Magnetic moments of Ca5Fe2V3O14 (P1)

The starting structure is that of Ba5V5O14 (P-3m1), with the V on one of its sites replaced by Fe, and Ba replaced by Ca.

VASP relaxed the atoms and the lattice in PBE+U, with PBE PAW potentials (O, Ca_pv, V_pv, Fe_pv), a 520 eV cutoff, Gaussian smearing of 0.05 eV, U = 3.25 eV on V d, U = 5.3 eV on Fe d and 5×5×2 k-points along the computed cell's own vectors. r2SCAN was run once at that geometry, with no U, from the same starting spins. The spins are collinear and spin–orbit coupling is left out, so no moment has an orbital part. An atom's moment is the part within a sphere round it, so the atoms' moments needn't add up to the cell's. In a test, such moments on V to Ni lay typically 0.2 to 0.4 μB from measured ordered moments. In a test, a search of spin orders like the one below ended with antiparallel spins for three in four known antiferromagnets, and with parallel ones for seven in eight ferromagnets.

Computing times, on virtual CPUs of a shared Intel Xeon server
Method | k-points | Work | Runs | Total CPU time
PBE+U (VASP) | 5×5×2 | 1 cell of 24 atoms, relaxed | 42 | 39 h
r2SCAN (VASP) | 5×5×2 | 1 cell of 24 atoms, fixed geometry | 1 | 2.5 h
A total includes any relaxation, mostly from another method's geometry, and further runs for band edges, spin states, other properties or references, whose cells and meshes can differ.

The PBE+U formation energy is against the pure elements, each relaxed by the same method but with no U on V or Fe. It includes the fitted corrections of Wang et al. (2021) that the Materials Project uses: −0.687 eV for each O, −1.700 eV for each V and −2.256 eV for each Fe. In a test on known compounds, such values lay typically 0.05 eV per atom from measured enthalpies, and over 0.18 in one case of ten. It doesn't show whether the crystal is stable against other compounds.

The crystal is triclinic (P1). Its 24-atom cell in JSON:
{"lattice_angstrom": [[5.6773, 0.049, -0.1542], [-2.7962, 4.804, 0.1075], [-0.3058, 0.0697, 11.2221]], "species": ["O", "O", "O", "O", "O", "O", "O", "O", "O", "O", "O", "O", "O", "O", "Ca", "Ca", "Ca", "Ca", "Ca", "V", "V", "V", "Fe", "Fe"], "fractional": [[0.7435, 0.0834, 0.8909], [0.9061, 0.6893, 0.9006], [0.3062, 0.2702, 0.8961], [0.6638, 0.7622, 0.102], [0.0571, 0.3322, 0.1047], [0.2387, 0.949, 0.105], [0.7562, 0.065, 0.3412], [0.8814, 0.6245, 0.3172], [0.3301, 0.2286, 0.343], [0.6968, 0.7832, 0.6529], [0.3108, 0.736, 0.4681], [0.7215, 0.3671, 0.5366], [0.196, 0.2993, 0.6403], [0.234, 0.8267, 0.6998], [0.657, 0.352, 0.0486], [0.3143, 0.6861, 0.9489], [0.632, 0.3397, 0.7535], [0.3302, 0.6671, 0.2472], [0.015, 0.9296, 0.4971], [0.9822, 0.0163, 0.0003], [0.666, 0.3084, 0.3871], [0.3521, 0.6581, 0.6133], [0.0028, 0.0073, 0.7771], [0.9891, 0.9984, 0.2207]]}

Spin moments in μB, in the same order of atoms:
PBE+U: 0.01 0.04 0.04 −0.04 −0.04 −0.06 −0.01 −0.01 −0.01 0.01 0.00 0.01 0.01 0.01 0.01 −0.01 0.00 0.00 0.00 1.03 −0.09 0.08 3.71 −3.75
r2SCAN: 0.05 0.08 0.09 −0.08 −0.08 −0.10 −0.03 −0.03 −0.03 0.02 0.00 0.01 0.03 0.03 0.01 −0.01 −0.01 0.01 0.00 1.08 −0.08 0.07 3.62 −3.71

Net spin moment of the 24-atom cell: PBE+U gives 1.00 μB, r2SCAN gives 1.00 μB
Formation energy: PBE+U gives −2.738 eV/atom
Volume: PBE+U gives 12.81 Å³ per atom

In PBE+U the state given has antiparallel spins that don't cancel, and a gap at the computed k-points. Its spins started with sizes of 3 μB on some of the V and 5 μB on Fe. The crystal was first relaxed from a start with parallel spins, and two other patterns of signs were then tried at that geometry. The lower lay 2 meV per atom of Fe or V below the first state, so it was relaxed in its turn and was taken further. The first had parallel spins, with a net moment of 9.00 μB for this cell. So small a difference leaves the true order open. While the symmetry was kept, the lowest of these states had partly filled d levels and no gap. So it was relaxed again with no symmetry, which lets the d orbitals fill otherwise. That lowered it by 57 meV per atom, and gave the structure and values here. The orders weren't compared again. Any distortions of under 0.02 Å were then averaged out. The crystal started in the space group P-3m1 and ended in P1. That change may belong to this one state at 0 K, and need not be seen in a sample.